Computed properties of RuPd2NiSi2 (P3m1)

The starting structure is that of Ni2Si (P6_3/mmc), with 1/2 of the Ni replaced by Pd and 1/4 of the Ni replaced by Ru in one ordered arrangement.

PBEsol: plane-wave DFT (VASP), gave the structure
PET-OMat-S: machine-learned potential, relaxed for itself

Computing times, on virtual CPUs of a shared server
Method | k-points | One run
PBEsol (VASP) | 10×10×7 | 86 s on 1 CPU
r2SCAN (VASP) | 10×10×7 | 5 min on 1 CPU
PET-OMat-S | n/a | under 1 s on 1 CPU
One run is the wall time to compute the 6-atom cell from scratch, at fixed geometry with those k-points, plus any analysis of its bands, orbitals and charges, which differs between methods.

A machine-learned potential finds that this structure, once disturbed, distorts and gains at least 97 meV per atom. The density of states is a broadened average over interpolated bands, and can be 20% or more from the value at the Fermi level itself. The properties listed below are for a state with no moment on Ni.

Property | Method and value
Formation energy (eV/atom) | PBEsol gives −0.465, PET-OMat-S gives −0.406
Volume per atom (Å³) | PBEsol gives 12.96, PET-OMat-S gives 13.50
Density of states at E_F (states/eV per atom) | PBEsol gives 0.51

It has no band gap in PBEsol, and the states at the Fermi level are mainly Ru d, Ni d and Pd d.

At 0 K, PET-OMat-S finds it unstable against strain.

The crystal is trigonal, P3m1 (No. 156), with a = 4.118 Å, c = 5.295 Å. Its sites are Si 1a (0, 0, 0.283), 1c (2/3, 1/3, 0.746); Ni 1b (1/3, 2/3, 0.493); Ru 1a (0, 0, 0.734); Pd 1c (2/3, 1/3, 0.251), 1b (1/3, 2/3, 0.993).